Monoclinic InAuAs2 from first principles

The starting structure is a calculated one from the Alexandria database (agm003191236).

We optimised the atoms and lattice with plane-wave r2SCAN in our DFT code, keeping the symmetry. We then ran the hybrid HSE06 (our DFT code) on the result. For comparison we relaxed it with PBEsol (our DFT code) and the machine-learned potential MACE-MPA-0.

Computing times, on virtual CPUs of a shared AMD EPYC server
Method | k-points | One run
r2SCAN (our DFT code) | 12×12×10 | 2.5 min on 2 CPUs
r2SCAN (VASP) | 12×12×10 | not given
PBEsol (our DFT code) | 12×12×10 | 2 min on 1 CPU
r2SCAN+SOC (our DFT code) | 12×12×10 | 1.7 min on 4 CPUs
rMS-RPBEl (VASP) | 12×12×10 | not given
HSE06 (our DFT code) | 11×11×10 | 60 s on 12 CPUs
HISS (our DFT code) | 11×11×10 | 63 s on 12 CPUs
MACE-MPA-0 | n/a | under 1 s on 1 CPU
One run is the wall time to compute the 4-atom cell from scratch, at fixed geometry with those k-points, plus any analysis of its bands, orbitals and charges, which differs between methods.

The Fermi velocity is from interpolated bands, which at times puts it 10 to 20% too low. HSE06 tends to make a metal's bands too wide and its moments too large, so a GGA is often nearer to measurement. The density of states is a broadened average over interpolated bands, and can be 20% or more from the value at the Fermi level itself.

data_InAuAs2
_symmetry_space_group_name_H-M 'C2/m'
_symmetry_Int_Tables_number 12
_cell_length_a 11.583
_cell_length_b 3.684
_cell_length_c 4.385
_cell_angle_alpha 90
_cell_angle_beta 107.16
_cell_angle_gamma 90
loop_
_atom_site_label
_atom_site_fract_x
_atom_site_fract_y
_atom_site_fract_z
As1 0.2293 0 0.1653
In1 0 0.5 0.5
Au1 0 0 0

Property | r2SCAN | HSE06 | PBEsol | MACE-MPA-0
Formation energy (eV/atom) | −0.168 | n/a | −0.126 | −0.101
Volume per atom (Å³) | 22.35 | n/a | 21.58 | 23.34
Bulk modulus (GPa) | n/a | n/a | 65 | 46
Density of states at E_F (states/eV per atom) | 0.22 | 0.20 | 0.23 | n/a
Shear modulus (GPa) | n/a | n/a | 31 | 18
Debye temperature from elasticity (K) | n/a | n/a | 222 | 174
Highest phonon at Γ (cm⁻¹) | n/a | n/a | 241 | 203
Mean Fermi velocity (10⁵ m/s) | 9.3 | 10.1 | 9.3 | n/a

It has no band gap in r2SCAN. It has none in HSE06 or HISS either.

At 0 K, PBEsol finds no imaginary vibration at the zone centre.